Relaxed structures: MgZnSSe

In MgZnSSe, every Zn atom was replaced by Cu or Cd. Each began in the structure of MgZnSSe, and the atoms and the lattice relaxed within its symmetry.

MgZnSSe (R3m), relaxed in r2SCAN:
{"group": "R3m", "cell": {"a": 4.002, "c": 39.376}, "sites": [["Mg", "3a", 0, 0, 0.0035], ["Mg", "3a", 0, 0, 0.4965], ["S", "3a", 0, 0, 0.0658], ["S", "3a", 0, 0, 0.8097], ["Se", "3a", 0, 0, 0.3121], ["Se", "3a", 0, 0, 0.562], ["Zn", "3a", 0, 0, 0.25], ["Zn", "3a", 0, 0, 0.7504]]}

MgZnSSe (R3m), relaxed in r2SCAN+SOC:
{"group": "R3m", "cell": {"a": 4.002, "c": 39.376}, "sites": [["Mg", "3a", 0, 0, 0.0035], ["Mg", "3a", 0, 0, 0.4965], ["S", "3a", 0, 0, 0.0658], ["S", "3a", 0, 0, 0.8097], ["Se", "3a", 0, 0, 0.3121], ["Se", "3a", 0, 0, 0.562], ["Zn", "3a", 0, 0, 0.25], ["Zn", "3a", 0, 0, 0.7504]]}

MgCuSSe (R3m), relaxed in PBEsol:
{"group": "R3m", "cell": {"a": 3.872, "c": 38.968}, "sites": [["Cu", "3a", 0, 0, 0.2511], ["Cu", "3a", 0, 0, 0.7502], ["Mg", "3a", 0, 0, 0.5042], ["Mg", "3a", 0, 0, 0.9938], ["S", "3a", 0, 0, 0.1922], ["S", "3a", 0, 0, 0.9314], ["Se", "3a", 0, 0, 0.4372], ["Se", "3a", 0, 0, 0.6899]]}

MgCuSSe (R3m), relaxed in r2SCAN+SOC:
{"group": "R3m", "cell": {"a": 3.906, "c": 39.077}, "sites": [["Cu", "3a", 0, 0, 0.2498], ["Cu", "3a", 0, 0, 0.7491], ["Mg", "3a", 0, 0, 0.0055], ["Mg", "3a", 0, 0, 0.4956], ["S", "3a", 0, 0, 0.068], ["S", "3a", 0, 0, 0.8086], ["Se", "3a", 0, 0, 0.3108], ["Se", "3a", 0, 0, 0.5626]]}

MgCdSSe (R3m), relaxed in r2SCAN:
{"group": "R3m", "cell": {"a": 4.176, "c": 40.9}, "sites": [["Cd", "3a", 0, 0, 0.2498], ["Cd", "3a", 0, 0, 0.7492], ["Mg", "3a", 0, 0, 0.5038], ["Mg", "3a", 0, 0, 0.997], ["S", "3a", 0, 0, 0.1874], ["S", "3a", 0, 0, 0.9372], ["Se", "3a", 0, 0, 0.441], ["Se", "3a", 0, 0, 0.6845]]}

MgCdSSe (R3m), relaxed in PBEsol:
{"group": "R3m", "cell": {"a": 4.156, "c": 40.611}, "sites": [["Cd", "3a", 0, 0, 0.2506], ["Cd", "3a", 0, 0, 0.7502], ["Mg", "3a", 0, 0, 0.0031], ["Mg", "3a", 0, 0, 0.496], ["S", "3a", 0, 0, 0.0633], ["S", "3a", 0, 0, 0.8124], ["Se", "3a", 0, 0, 0.3152], ["Se", "3a", 0, 0, 0.5593]]}

MgCdSSe (R3m), relaxed in r2SCAN+SOC:
{"group": "R3m", "cell": {"a": 4.175, "c": 40.893}, "sites": [["Cd", "3a", 0, 0, 0.2508], ["Cd", "3a", 0, 0, 0.7502], ["Mg", "3a", 0, 0, 0.003], ["Mg", "3a", 0, 0, 0.4962], ["S", "3a", 0, 0, 0.0628], ["S", "3a", 0, 0, 0.8126], ["Se", "3a", 0, 0, 0.3154], ["Se", "3a", 0, 0, 0.5591]]}

MgCdSSe (R3m), held on the lattice of MgZnSSe, relaxed in r2SCAN:
{"group": "R3m", "cell": {"a": 4.002, "c": 39.376}, "sites": [["Cd", "3a", 0, 0, 0.2512], ["Cd", "3a", 0, 0, 0.7506], ["Mg", "3a", 0, 0, 0.003], ["Mg", "3a", 0, 0, 0.4956], ["S", "3a", 0, 0, 0.0627], ["S", "3a", 0, 0, 0.8131], ["Se", "3a", 0, 0, 0.3157], ["Se", "3a", 0, 0, 0.5581]]}

MgCdSSe (R3m), held on the lattice of MgZnSSe, relaxed in PBEsol:
{"group": "R3m", "cell": {"a": 3.983, "c": 39.28}, "sites": [["Cd", "3a", 0, 0, 0.2511], ["Cd", "3a", 0, 0, 0.7507], ["Mg", "3a", 0, 0, 0.0032], ["Mg", "3a", 0, 0, 0.4955], ["S", "3a", 0, 0, 0.0631], ["S", "3a", 0, 0, 0.8129], ["Se", "3a", 0, 0, 0.3153], ["Se", "3a", 0, 0, 0.5582]]}

MgCdSSe (R3m), held on the lattice of MgZnSSe, relaxed in r2SCAN+SOC:
{"group": "R3m", "cell": {"a": 4.002, "c": 39.376}, "sites": [["Cd", "3a", 0, 0, 0.2494], ["Cd", "3a", 0, 0, 0.7488], ["Mg", "3a", 0, 0, 0.5044], ["Mg", "3a", 0, 0, 0.997], ["S", "3a", 0, 0, 0.1869], ["S", "3a", 0, 0, 0.9373], ["Se", "3a", 0, 0, 0.4418], ["Se", "3a", 0, 0, 0.6844]]}
